Relaxed structures: Pb3CdSe4

Biaxial strain was applied to Pb3CdSe4 in the (100) plane. Positive strain is tensile. Indices refer to the conventional cell of the ordered crystal (C2/m). On the cubic axes of the simpler crystal in which Cd and Pb aren't told apart, (100) is of the type {111}. The atoms and the rest of the lattice relaxed, so that the only stress is the imposed one.

Pb3CdSe4 (C2/m), relaxed in rSCAN (VASP):
{"group": "C2/m", "cell": {"a": 14.157, "b": 4.274, "c": 7.429, "beta": 100.07}, "sites": [["Cd", "2a", 0, 0, 0], ["Pb", "2d", 0, 0.5, 0.5], ["Pb", "4i", 0.2489, 0, 0.7541], ["Se", "4i", 0.1149, 0.5, 0.8879], ["Se", "4i", 0.1224, 0, 0.3579]]}

Pb3CdSe4 (C2/m), relaxed in PBE (CP2K):
{"group": "C2/m", "cell": {"a": 14.319, "b": 4.327, "c": 7.511, "beta": 99.96}, "sites": [["Cd", "2a", 0, 0, 0], ["Pb", "2d", 0, 0.5, 0.5], ["Pb", "4i", 0.248, 0, 0.7533], ["Se", "4i", 0.1143, 0.5, 0.8885], ["Se", "4i", 0.1225, 0, 0.3578]]}

Pb3CdSe4 (C2/m), -1.5% biaxial strain in the (100) plane, relaxed in r2SCAN (VASP):
{"group": "C2/m", "cell": {"a": 14.39, "b": 4.217, "c": 7.336, "beta": 99.67}, "sites": [["Cd", "2a", 0, 0, 0], ["Pb", "2d", 0, 0.5, 0.5], ["Pb", "4i", 0.2483, 0, 0.7533], ["Se", "4i", 0.1141, 0.5, 0.8883], ["Se", "4i", 0.1231, 0, 0.3589]]}

Pb3CdSe4 (C2/m), -1.5% biaxial strain in the (100) plane, relaxed in PBEsol (VASP):
{"group": "C2/m", "cell": {"a": 14.237, "b": 4.172, "c": 7.237, "beta": 99.52}, "sites": [["Cd", "2a", 0, 0, 0], ["Pb", "2d", 0, 0.5, 0.5], ["Pb", "4i", 0.2463, 0, 0.7521], ["Se", "4i", 0.1138, 0.5, 0.889], ["Se", "4i", 0.1232, 0, 0.3584]]}

Pb3CdSe4 (C2/m), -1.5% biaxial strain in the (100) plane, relaxed in rSCAN (VASP):
{"group": "C2/m", "cell": {"a": 14.366, "b": 4.21, "c": 7.318, "beta": 99.64}, "sites": [["Cd", "2a", 0, 0, 0], ["Pb", "2d", 0, 0.5, 0.5], ["Pb", "4i", 0.2481, 0, 0.7531], ["Se", "4i", 0.1144, 0.5, 0.8879], ["Se", "4i", 0.1232, 0, 0.3595]]}

Pb3CdSe4 (C2/m), -1.5% biaxial strain in the (100) plane, relaxed in PBE (CP2K):
{"group": "C2/m", "cell": {"a": 14.523, "b": 4.262, "c": 7.399, "beta": 99.53}, "sites": [["Cd", "2a", 0, 0, 0], ["Pb", "2d", 0, 0.5, 0.5], ["Pb", "4i", 0.2471, 0, 0.7522], ["Se", "4i", 0.1139, 0.5, 0.8887], ["Se", "4i", 0.1233, 0, 0.3592]]}

Pb3CdSe4 (C2/m), +1.5% biaxial strain in the (100) plane, relaxed in r2SCAN (VASP):
{"group": "C2/m", "cell": {"a": 13.974, "b": 4.345, "c": 7.559, "beta": 100.59}, "sites": [["Cd", "2a", 0, 0, 0], ["Pb", "2d", 0, 0.5, 0.5], ["Pb", "4i", 0.25, 0.5, 0.2439], ["Se", "4i", 0.1153, 0.5, 0.8884], ["Se", "4i", 0.1211, 0, 0.3546]]}

Pb3CdSe4 (C2/m), +1.5% biaxial strain in the (100) plane, relaxed in PBEsol (VASP):
{"group": "C2/m", "cell": {"a": 13.784, "b": 4.299, "c": 7.457, "beta": 100.37}, "sites": [["Cd", "2a", 0, 0, 0], ["Pb", "2d", 0, 0.5, 0.5], ["Pb", "4i", 0.2477, 0, 0.7539], ["Se", "4i", 0.1142, 0.5, 0.8886], ["Se", "4i", 0.1221, 0, 0.3565]]}

Pb3CdSe4 (C2/m), +1.5% biaxial strain in the (100) plane, relaxed in rSCAN (VASP):
{"group": "C2/m", "cell": {"a": 13.948, "b": 4.338, "c": 7.541, "beta": 100.52}, "sites": [["Cd", "2a", 0, 0, 0], ["Pb", "2d", 0, 0.5, 0.5], ["Pb", "4i", 0.2497, 0, 0.7555], ["Se", "4i", 0.1154, 0.5, 0.8879], ["Se", "4i", 0.1215, 0, 0.356]]}

Pb3CdSe4 (C2/m), +1.5% biaxial strain in the (100) plane, relaxed in PBE (CP2K):
{"group": "C2/m", "cell": {"a": 14.116, "b": 4.391, "c": 7.624, "beta": 100.41}, "sites": [["Cd", "2a", 0, 0, 0], ["Pb", "2d", 0, 0.5, 0.5], ["Pb", "4i", 0.2489, 0, 0.7548], ["Se", "4i", 0.1147, 0.5, 0.8883], ["Se", "4i", 0.1216, 0, 0.356]]}

Pb3CdSe4 (C2/m), +3% biaxial strain in the (100) plane, relaxed in r2SCAN (VASP):
{"group": "C2/m", "cell": {"a": 13.769, "b": 4.41, "c": 7.671, "beta": 101.02}, "sites": [["Cd", "2a", 0, 0, 0], ["Pb", "2d", 0, 0.5, 0.5], ["Pb", "4i", 0.2491, 0.5, 0.2418], ["Se", "4i", 0.1158, 0.5, 0.8884], ["Se", "4i", 0.1201, 0, 0.3521]]}

Pb3CdSe4 (C2/m), +3% biaxial strain in the (100) plane, relaxed in PBEsol (VASP):
{"group": "C2/m", "cell": {"a": 13.555, "b": 4.363, "c": 7.567, "beta": 100.85}, "sites": [["Cd", "2a", 0, 0, 0], ["Pb", "2d", 0, 0.5, 0.5], ["Pb", "4i", 0.2484, 0, 0.7551], ["Se", "4i", 0.1145, 0.5, 0.8884], ["Se", "4i", 0.1215, 0, 0.3551]]}

Pb3CdSe4 (C2/m), +3% biaxial strain in the (100) plane, relaxed in rSCAN (VASP):
{"group": "C2/m", "cell": {"a": 13.74, "b": 4.402, "c": 7.652, "beta": 100.96}, "sites": [["Cd", "2a", 0, 0, 0], ["Pb", "2d", 0, 0.5, 0.5], ["Pb", "4i", 0.2494, 0.5, 0.2426], ["Se", "4i", 0.1159, 0.5, 0.8878], ["Se", "4i", 0.1206, 0, 0.3537]]}

Pb3CdSe4 (C2/m), +3% biaxial strain in the (100) plane, relaxed in PBE (CP2K):
{"group": "C2/m", "cell": {"a": 13.915, "b": 4.456, "c": 7.737, "beta": 100.86}, "sites": [["Cd", "2a", 0, 0, 0], ["Pb", "2d", 0, 0.5, 0.5], ["Pb", "4i", 0.2498, 0, 0.7568], ["Se", "4i", 0.1152, 0.5, 0.8881], ["Se", "4i", 0.1206, 0, 0.3537]]}

Pb3CdSe4 (C2/m), +3% biaxial strain in the (100) plane, other dimensions held, relaxed in r2SCAN (VASP):
{"group": "C2/m", "cell": {"a": 14.195, "b": 4.41, "c": 7.671, "beta": 100.43}, "sites": [["Cd", "2a", 0, 0, 0], ["Pb", "2d", 0, 0.5, 0.5], ["Pb", "4i", 0.2461, 0.5, 0.2389], ["Se", "4i", 0.1164, 0.5, 0.8881], ["Se", "4i", 0.1187, 0, 0.3496]]}

Pb3CdSe4 (C2/m), +3% biaxial strain in the (100) plane, other dimensions held, relaxed in PBEsol (VASP):
{"group": "C2/m", "cell": {"a": 14.024, "b": 4.363, "c": 7.567, "beta": 100.23}, "sites": [["Cd", "2a", 0, 0, 0], ["Pb", "2d", 0, 0.5, 0.5], ["Pb", "4i", 0.2498, 0.5, 0.2437], ["Se", "4i", 0.1146, 0.5, 0.8885], ["Se", "4i", 0.1213, 0, 0.3553]]}

Pb3CdSe4 (C2/m), +3% biaxial strain in the (100) plane, other dimensions held, relaxed in rSCAN (VASP):
{"group": "C2/m", "cell": {"a": 14.169, "b": 4.402, "c": 7.652, "beta": 100.37}, "sites": [["Cd", "2a", 0, 0, 0], ["Pb", "2d", 0, 0.5, 0.5], ["Pb", "4i", 0.2467, 0.5, 0.2401], ["Se", "4i", 0.1164, 0.5, 0.8876], ["Se", "4i", 0.1195, 0, 0.3519]]}

Pb3CdSe4 (C2/m), +3% biaxial strain in the (100) plane, other dimensions held, relaxed in PBE (CP2K):
{"group": "C2/m", "cell": {"a": 14.331, "b": 4.456, "c": 7.737, "beta": 100.25}, "sites": [["Cd", "2a", 0, 0, 0], ["Pb", "2d", 0, 0.5, 0.5], ["Pb", "4i", 0.2481, 0.5, 0.2412], ["Se", "4i", 0.1157, 0.5, 0.888], ["Se", "4i", 0.1198, 0, 0.3522]]}
